Tetragonal K2PCl5 from first principles

K2PCl5 was modelled from Cs2PCl5 (I4mm) by replacing Cs by K.

Method
Our DFT code relaxed the cell in HSE06, with our DFT code's soft PAW datasets, plane waves to 420 eV, Gaussian smearing of 0.02 eV. That geometry also served for RPA@r2SCAN (VASP). A copy was also relaxed with r2SCAN (our DFT code) and the machine-learned potential SevenNet-l3i5.

Computing times, on virtual CPUs of a shared AMD EPYC server
Method | k-points | One run
HSE06 (our DFT code) | 5×5×5 | 85 s on 2 CPUs
r2SCAN (our DFT code) | 5×5×5 | 47 s on 1 CPU
LAK (VASP) | 5×5×5 | not given
r2SCAN0 (VASP) | 3×3×3 | not given
RPA@r2SCAN (VASP) | n/a | not given
SevenNet-l3i5 | n/a | under 1 s on 1 CPU
One run is the wall time to compute the 8-atom cell from scratch, at fixed geometry with those k-points, plus any analysis of its bands, orbitals and charges, which differs between methods. Semilocal runs correct the energies, forces and stresses of r2SCAN0 (VASP) for a coarse k-mesh, and a single run's time leaves them out. The RPA's time for a cell covers about twenty starts of its program, on the primitive cell and several k-meshes, which count as one run.

The formation energy's elemental references include orthorhombic P. The RPA's numerical error is about 5 meV per atom in a crystal with a clear gap and 15 in one without, or at times three times that, so it doesn't resolve smaller differences.

Structure
The crystal is tetragonal, I4mm (No. 107), with a = 7.355 Å, c = 8.616 Å. Its sites are P 2a (0, 0, 0.752); Cl 2a (0, 0, 0.991), 8c (0.269, 0.269, 0.249); K 4b (0, 1/2, 0.500). P has 5 Cl at 2.06 to 2.40 Å.

Properties
Property | Method and value
Band gap (eV) | HSE06 gives 3.93, r2SCAN gives 3.18
Formation energy (eV/atom) | HSE06 gives −1.331, r2SCAN gives −1.465, RPA@r2SCAN gives −1.414, SevenNet-l3i5 gives −1.301
Volume per atom (Å³) | HSE06 gives 29.13, r2SCAN gives 28.10, SevenNet-l3i5 gives 29.27
Bulk modulus (GPa) | SevenNet-l3i5 gives 12
Harmonic-mean electron mass (m_e) | r2SCAN gives 0.697
Shear modulus (GPa) | SevenNet-l3i5 gives 7

In HSE06 the gap is indirect. Local-orbital LDA in the program CP2K disagrees on the volume per atom, giving 25.15 Å³.

Stability
At 0 K, HSE06 finds no imaginary vibration at the zone centre, though SevenNet-l3i5 finds it unstable, with imaginary vibration in a supercell of 64 atoms (down to 54i cm⁻¹).